Zr3Ti3Te4 (Amm2)

Zr3Ti3Te4 was built from Zr3Te2 (I4/mmm) by replacing 50% of the Zr by Ti in an ordered pattern.

Method
The geometry is from r2SCAN+D3(BJ) (our DFT code, 500 eV cutoff) under symmetry constraints. Single-point runs followed with LDA (GPAW). Values from the hybrid HSE06+D3(BJ) (our DFT code) and rVV10 (our DFT code) follow a separate relaxation.

Computing times, on virtual CPUs of a shared AMD EPYC server
Method | k-points | One run
r2SCAN+D3(BJ) (our DFT code) | 6×6×6 | 2 min on 1 CPU
r2SCAN+D3(BJ) (VASP) | 6×6×6 | not given
rVV10 (our DFT code) | 6×6×6 | 84 s on 1 CPU
LDA (GPAW) | 6×6×6 | not given
r2SCAN+D3(BJ)-ATM (our DFT code) | 6×6×6 | 2 min on 1 CPU
HSE06+D3(BJ) (our DFT code) | 6×6×6 | 96 s on 8 CPUs
One run is the wall time to compute the 10-atom cell from scratch, at fixed geometry with those k-points, plus any analysis of its bands, orbitals and charges, which differs between methods.

HSE06+D3(BJ) (our DFT code): In tests on layered crystals, this functional made a layer's own lattice about 1% too small, and put the layers about 3% too close. HSE06+D3(BJ) tends to make a metal's bands too wide and its moments too large, so a GGA is often nearer to measurement. The density of states is a broadened average over interpolated bands, and can be 20% or more from the value at the Fermi level itself.

Structure
The crystal is orthorhombic (Amm2). Its primitive cell in extended XYZ format, in Å:
10
Lattice="-3.6102 3.6102 0 -3.6102 -3.6102 0 1.8051 1.8051 9.0623" pbc="T T T"
Zr -1.805 -1.805 9.042
Zr -1.805 1.805 9.041
Zr -1.805 -1.805 1.732
Ti 0 0 7.328
Ti -3.61 0 7.332
Ti -1.805 1.805 1.702
Te 0 0 2.999
Te -3.61 0 2.999
Te -1.805 1.805 6.098
Te -1.805 -1.805 6.102

Properties
Property | r2SCAN+D3(BJ) | HSE06+D3(BJ) | rVV10 | LDA
Formation energy (eV/atom) | −0.711 | −0.745 | −0.545 | n/a
Volume per atom (Å³) | 23.62 | 21.52 | 24.57 | n/a
Bulk modulus (GPa) | n/a | 77 | 48 | n/a
Density of states within 0.4 eV of E_F (states/eV per atom) | 0.66 | 0.44 | 0.84 | 0.82
Shear modulus (GPa) | n/a | 61 | 30 | n/a

It has no band gap in r2SCAN+D3(BJ), and the states at the Fermi level are mainly Ti d and Zr d. It has none in HSE06+D3(BJ) either.

Stability
At 0 K, r2SCAN+D3(BJ) finds no imaginary vibration at the zone centre. Its r2SCAN+D3(BJ) energy of mixing from Zr3Te2 and Ti3Te2 in the I4/mmm structure is +42 meV/atom.